Relaxed structures: Pd2GeSi

Biaxial strain was applied to Pd2GeSi in the (100) plane. Positive strain is tensile. Indices refer to the conventional cell of the ordered crystal (P21). The atoms and the rest of the lattice relaxed, so that the only stress is the imposed one.

Pd2GeSi (P21), -1.5% biaxial strain in the (100) plane, relaxed in PBEsol (VASP):
{"group": "P2_1", "cell": {"a": 5.06, "b": 4.635, "c": 5.071, "beta": 96.85}, "sites": [["Ge", "2a", 0.3559, 0.6385, 0.9277], ["Pd", "2a", 0.1198, 0.1328, 0.8989], ["Pd", "2a", 0.3264, 0.8707, 0.4507], ["Si", "2a", 0.1624, 0.358, 0.4416]]}

Pd2GeSi (P21), +1.5% biaxial strain in the (100) plane, relaxed in PBEsol (VASP):
{"group": "P2_1", "cell": {"a": 4.869, "b": 4.776, "c": 5.23, "beta": 95.94}, "sites": [["Ge", "2a", 0.359, 0.6381, 0.9192], ["Pd", "2a", 0.1125, 0.1313, 0.8877], ["Pd", "2a", 0.3309, 0.8741, 0.4484], ["Si", "2a", 0.1609, 0.3565, 0.4445]]}

Pd2GeSi (P21), +3% biaxial strain in the (100) plane, relaxed in PBEsol (VASP):
{"group": "P2_1", "cell": {"a": 4.794, "b": 4.847, "c": 5.308, "beta": 95.58}, "sites": [["Ge", "2a", 0.3602, 0.6384, 0.9159], ["Pd", "2a", 0.1097, 0.1311, 0.8824], ["Pd", "2a", 0.3339, 0.8759, 0.4465], ["Si", "2a", 0.1587, 0.3546, 0.4441]]}

Pd2GeSi (P21), +3% biaxial strain in the (100) plane, other dimensions held, relaxed in PBEsol (VASP):
{"group": "P2_1", "cell": {"a": 4.954, "b": 4.847, "c": 5.307, "beta": 96.57}, "sites": [["Ge", "2a", 0.3572, 0.6407, 0.9254], ["Pd", "2a", 0.1064, 0.1285, 0.8812], ["Pd", "2a", 0.3288, 0.8734, 0.4575], ["Si", "2a", 0.1654, 0.3574, 0.4532]]}
